Relaxed structures: MnPbTeO6

One point defect at a time was put into MnPbTeO6: O vacancy; F interstitial. The perfect cell has 27 atoms. Its lattice was held, and the atoms relaxed.

MnPbTeO6 (P312), spin-polarized, not the ground state, relaxed in r2SCAN+rVV10:
{"group": "P312", "cell": {"a": 5.087, "c": 5.393}, "sites": [["Mn", "1d", "1/3", "2/3", 0.5], ["O", "6l", 0.0045, 0.3829, 0.6985], ["Pb", "1a", 0, 0, 0], ["Te", "1f", "2/3", "1/3", 0.5]]}

A neutral O vacancy in MnPbTeO6 (P312), 27-atom cell, spin-polarized, not the ground state, relaxed in r2SCAN:
26
Lattice="5.0975 0 5.4413 -2.5488 4.4146 5.4413 -2.5488 -4.4146 5.4413" pbc="T T T"
O -0.998 -1.638 3.787
O 1.89 -0.036 3.783
Pb 4.995 0.017 5.454
Pb 0.177 0.021 5.623
O -1.892 0.031 7.039
O -1.613 -2.745 7.059
O 0.933 -1.658 7.084
O 3.12 -0.043 7.085
O -1.538 2.72 7.058
O 1.075 1.687 7.194
Mn -2.521 -1.4 7.999
Te -0.031 -2.971 8.163
Mn 2.524 -1.453 8.168
Te -2.569 1.513 8.153
Mn 0.027 2.92 8.189
Te 2.692 1.503 8.301
O -3.188 -0.049 9.136
O 1.555 -2.745 9.216
O -1.078 -1.726 9.216
O 1.881 -0.089 9.238
O -0.978 1.678 9.232
O 1.507 2.787 9.31
Pb 0.01 -0.035 10.878
O 1.045 -1.648 12.411
O 0.947 1.688 12.518
O -1.937 -0.031 12.55

A neutral O vacancy in MnPbTeO6 (P312), 27-atom cell, spin-polarized, not the ground state, relaxed in PBEsol:
26
Lattice="5.1008 0 5.3916 -2.5504 4.4175 5.3916 -2.5504 -4.4175 5.3916" pbc="T T T"
O -1.008 -1.621 3.771
O 1.885 -0.049 3.762
Pb 4.994 0.008 5.405
Pb 0.182 0.022 5.563
O -1.624 -2.736 6.98
O 0.949 -1.66 7.004
O 3.113 -0.055 7.007
O -1.901 0.027 6.951
O -1.525 2.725 6.978
O 1.071 1.701 7.116
Mn -2.504 -1.388 7.912
Te -0.027 -2.976 8.09
Mn 2.522 -1.452 8.096
Te -2.573 1.522 8.086
Mn 0.028 2.921 8.115
Te 2.696 1.504 8.233
O 1.569 -2.745 9.148
O -1.094 -1.722 9.145
O -3.181 -0.065 9.065
O 1.875 -0.107 9.166
O -0.965 1.686 9.165
O 1.489 2.795 9.244
Pb 0.012 -0.036 10.784
O 1.067 -1.645 12.288
O -1.94 -0.047 12.422
O 0.934 1.696 12.396

A neutral O vacancy in MnPbTeO6 (P312), 27-atom cell, spin-polarized, not the ground state, relaxed in r2SCAN+rVV10:
26
Lattice="5.087 0 5.3928 -2.5435 4.4054 5.3928 -2.5435 -4.4054 5.3928" pbc="T T T"
O -0.993 -1.633 3.763
O 1.889 -0.04 3.757
Pb 4.994 0.019 5.403
Pb 0.16 0.035 5.551
O -1.611 -2.739 6.99
O 0.928 -1.646 7.013
O -1.89 0.026 6.972
O 3.119 -0.042 7.016
O -1.53 2.71 6.982
O 1.075 1.681 7.122
Mn -2.522 -1.403 7.937
Te -0.03 -2.963 8.09
Mn 2.519 -1.448 8.094
Te -2.563 1.507 8.08
Mn 0.029 2.911 8.113
Te 2.692 1.501 8.23
O 1.554 -2.736 9.142
O -3.184 -0.049 9.07
O -1.08 -1.729 9.153
O 1.884 -0.086 9.169
O -0.974 1.675 9.159
O 1.507 2.779 9.236
Pb 0.003 -0.033 10.778
O 1.04 -1.646 12.293
O -1.933 -0.03 12.427
O 0.942 1.685 12.399

A neutral F interstitial in MnPbTeO6 (P312), 27-atom cell, spin-polarized, not the ground state, relaxed in r2SCAN:
28
Lattice="5.0975 0 5.4413 -2.5488 4.4146 5.4413 -2.5488 -4.4146 5.4413" pbc="T T T"
O -0.828 -1.305 3.398
O 2.049 0.012 3.906
O -1.024 1.842 3.888
F -0.63 -2.474 5.441
Pb -0.048 -0.202 5.415
Pb -2.307 -4.114 5.468
O 3.081 0.123 6.994
O -1.443 2.792 6.976
O -1.899 -0.009 7.073
O 0.971 1.815 7.078
O 0.949 -1.559 7.176
O -1.742 -2.887 7.484
Te -2.508 1.568 8.041
Mn 2.586 -1.329 8.075
Mn -2.563 -1.417 8.249
Te 2.546 1.578 8.162
Mn 0.033 3.029 8.162
Te 0.028 -2.869 8.283
O -3.182 0.115 9.147
O 1.977 0.06 9.214
O -0.946 1.762 9.164
O 1.553 2.824 9.246
O 1.698 -2.608 9.251
O -0.952 -1.553 9.311
Pb -0.028 0.121 10.883
O 0.96 1.758 12.454
O 1.028 -1.585 12.552
O -1.908 0.096 12.602

A neutral F interstitial in MnPbTeO6 (P312), 27-atom cell, spin-polarized, not the ground state, relaxed in PBEsol:
28
Lattice="5.1008 0 5.3916 -2.5504 4.4175 5.3916 -2.5504 -4.4175 5.3916" pbc="T T T"
O -0.842 -1.282 3.37
O 2.07 -0.005 3.859
O -1.025 1.863 3.874
Pb -2.338 -4.135 5.41
F -0.639 -2.471 5.392
Pb -0.047 -0.167 5.373
O 3.066 0.113 6.909
O -1.42 2.785 6.924
O -1.906 -0.025 7.014
O 0.961 1.841 6.998
O 0.985 -1.56 7.071
O -1.77 -2.89 7.413
Mn 2.591 -1.333 7.999
Te -2.512 1.56 8.001
Te 2.547 1.58 8.087
Mn 0.023 3.037 8.087
Te 0.034 -2.864 8.173
Mn -2.56 -1.42 8.176
O 1.979 0.045 9.143
O -3.166 0.084 9.103
O -0.931 1.788 9.118
O 1.71 -2.597 9.161
O -0.957 -1.549 9.225
O 1.527 2.822 9.177
Pb -0.003 0.107 10.783
O 0.954 1.761 12.342
O 1.042 -1.578 12.424
O -1.923 0.07 12.448

A neutral F interstitial in MnPbTeO6 (P312), 27-atom cell, spin-polarized, not the ground state, relaxed in r2SCAN+rVV10:
28
Lattice="5.087 0 5.3928 -2.5435 4.4054 5.3928 -2.5435 -4.4054 5.3928" pbc="T T T"
O -0.815 -1.283 3.354
O 2.053 0.01 3.888
O -1.024 1.841 3.872
Pb -2.318 -4.117 5.423
F -0.664 -2.449 5.393
Pb -0.047 -0.182 5.362
O 3.072 0.124 6.913
O -1.435 2.78 6.898
O -1.891 -0.013 7.005
O 0.968 1.806 7.006
O 0.947 -1.557 7.101
O -1.749 -2.901 7.432
Mn 2.583 -1.327 7.998
Te -2.5 1.566 7.969
Te 2.543 1.574 8.089
Mn 0.034 3.022 8.089
Te 0.029 -2.866 8.209
Mn -2.555 -1.416 8.181
O -3.174 0.115 9.077
O 1.975 0.057 9.14
O -0.943 1.76 9.095
O 1.7 -2.604 9.174
O -0.948 -1.55 9.238
O 1.554 2.821 9.172
Pb -0.021 0.117 10.786
O 0.959 1.753 12.333
O 1.029 -1.582 12.432
O -1.905 0.094 12.476
